Relaxed structures: In

In pure In, one In atom in 32 was replaced by Li or Ni. All runs used one cell of 32 atoms, in which the atoms and the lattice relaxed.

Li substituting for In in In (I4/mmm), 1 in 32, relaxed in PBEsol (doubtful: the k-mesh, or the interpolation on it, may be too coarse):
{"group": "I4/mmm", "cell": {"a": 12.707, "c": 9.998}, "sites": [["In", "2b", 0, 0, 0.5], ["In", "4c", 0, 0.5, 0], ["In", "8h", 0.2473, 0.2473, 0.5], ["In", "8i", 0, 0.2473, 0], ["In", "8j", 0, 0.247, 0.5], ["In", "16k", 0.1255, 0.3745, 0.25], ["In", "16m", 0.1232, 0.1232, 0.2422], ["Li", "2a", 0, 0, 0]]}

Li substituting for In in In (I4/mmm), 1 in 32, relaxed in r2SCAN (doubtful: the k-mesh, or the interpolation on it, may be too coarse):
{"group": "I4/mmm", "cell": {"a": 12.811, "c": 10.108}, "sites": [["In", "2b", 0, 0, 0.5], ["In", "4c", 0, 0.5, 0], ["In", "8h", 0.2467, 0.2467, 0.5], ["In", "8i", 0, 0.2484, 0], ["In", "8j", 0, 0.2465, 0.5], ["In", "16k", 0.1257, 0.3743, 0.25], ["In", "16m", 0.1232, 0.1232, 0.2404], ["Li", "2a", 0, 0, 0]]}

Li substituting for In in In (I4/mmm), 1 in 32, relaxed in HSE06 (doubtful: the k-mesh, or the interpolation on it, may be too coarse):
{"group": "I4/mmm", "cell": {"a": 12.883, "c": 10.149}, "sites": [["In", "2b", 0, 0, 0.5], ["In", "4c", 0, 0.5, 0], ["In", "8h", 0.2472, 0.2472, 0.5], ["In", "8i", 0, 0.2473, 0], ["In", "8j", 0, 0.247, 0.5], ["In", "16k", 0.1257, 0.3743, 0.25], ["In", "16m", 0.1232, 0.1232, 0.2418], ["Li", "2a", 0, 0, 0]]}
